Monoclinic ScLaO3 from first principles

This crystal was modelled from ScBiO3 (Cc) by replacing Bi by La.

We optimised the atoms and lattice with plane-wave PBEsol in VASP, keeping the symmetry. We then ran the hybrid HSE06 (VASP) on the result. For comparison we relaxed it with the machine-learned potential MACE-MPA-0.

Computing times, on virtual CPUs of a shared server
Method | k-points | One run
PBEsol (VASP) | 5×5×2 | 8 min on 2 CPUs
HSE06 (VASP) | 3×3×1 | 4.4 min on 16 CPUs
MACE-MPA-0 | n/a | under 1 s on 1 CPU
One run is the wall time to compute the 20-atom cell from scratch, at fixed geometry with those k-points, plus any analysis of its bands, orbitals and charges, which differs between methods.

The crystal is monoclinic, C2/c (No. 15), with a = 9.902 Å, b = 5.693 Å, c = 9.875 Å, β = 109.5°. Its sites are O 8f (0.348, 0.015, 0.163), 8f (0.161, 0.016, 0.351), 8f (0.071, 0.233, 0.071); Sc 4c (1/4, 1/4, 0), 4e (0, 0.260, 1/4); La 8f (0.134, 0.226, 0.634). La has 6 O at 2.34 to 2.71 Å; Sc has 6 O at 2.06 to 2.12 Å.

At 0 K, MACE-MPA-0 finds it unstable, with imaginary vibration in a supercell of 80 atoms (down to 64i cm⁻¹).

Property | Method and value
Band gap (eV) | PBEsol gives 3.99, HSE06 gives 5.74
Formation energy (eV/atom) | PBEsol gives −3.628, MACE-MPA-0 gives −3.674
Volume per atom (Å³) | PBEsol gives 13.12, MACE-MPA-0 gives 13.56
Bulk modulus (GPa) | MACE-MPA-0 gives 140
Harmonic-mean hole mass (m_e) | PBEsol gives 0.85

In PBEsol the gap is nearly direct; the valence edge is mainly O p; the conduction edge is mainly Sc d and La f. PBE in the program GPAW has no result, as it didn't converge within the allowed steps.

A sample of this composition has been made, with a cell that fits Pnma (Nomura (n.d.)).